Computed properties of La4Ga4O4Se3S5 (Pm)

This crystal was modelled from LaGaOS2 (Pbcm) by replacing 37.5% of the S by Se in an ordered pattern.

The geometry is from r2SCAN (500 eV cutoff) under symmetry constraints. Values from the hybrid HSE06 and PBEsol follow a separate relaxation.

Computing times, on virtual CPUs of a shared AMD EPYC server
Method | k-points | One run
r2SCAN | 4×2×4 | 99 s on 1 CPU
PBEsol | 4×2×4 | 55 s on 1 CPU
HSE12s+SOC | 3×2×3 | 3.5 min on 12 CPUs
HSE06 | 3×2×3 | 2.4 min on 2 CPUs
One run is the wall time to compute the 20-atom cell from scratch, at fixed geometry with those k-points, plus any analysis of its bands, orbitals and charges, which differs between methods. Semilocal runs correct the energies, forces and stresses of HSE12s+SOC and HSE06 for a coarse k-mesh, and a single run's time leaves them out.

The formation energy's elemental references include the S8 molecule. The HSE06 k-mesh is coarse, which can put its gap about 0.05 eV off.

The crystal is monoclinic (Pm). Its primitive cell in POSCAR format:
La4Ga4O4Se3S5
1.0
5.8965 0.0137 0
0.0273 11.6535 0
0 0 5.6178
O Se S Ga La
4 3 5 4 4
Direct
0.3752 0.2503 0.0014
0.6249 0.7502 0.9994
0.6249 0.7502 0.5006
0.3752 0.2503 0.4986
0.0976 0.8436 0.25
0.903 0.1559 0.75
0.6612 0.4888 0.75
0.102 0.6543 0.75
0.8964 0.3454 0.25
0.339 0.5056 0.25
0.3434 0.9914 0.75
0.6573 0.0091 0.25
0.492 0.8362 0.25
0.5087 0.1647 0.75
0.4764 0.6709 0.75
0.5191 0.3337 0.25
0.1555 0.1098 0.25
0.8456 0.891 0.75
0.1583 0.3944 0.75
0.8445 0.6042 0.25

Band gap (eV): r2SCAN gives 2.21, HSE06 gives 2.88, PBEsol gives 1.73
Formation energy (eV/atom): r2SCAN gives −2.111, HSE06 gives −2.018, PBEsol gives −1.904
Volume per atom (Å³): r2SCAN gives 19.30, HSE06 gives 19.17, PBEsol gives 18.65
Mean static permittivity: r2SCAN gives 22.2, PBEsol gives 23.0

In r2SCAN the valence edge is mainly S p and Se p; the conduction edge is mainly La d and La f.

At 0 K, r2SCAN finds no imaginary vibration at the zone centre. Its r2SCAN energy of mixing from LaGaOS2 and LaGaOSe2 in the Pbcm structure is +8 meV/atom.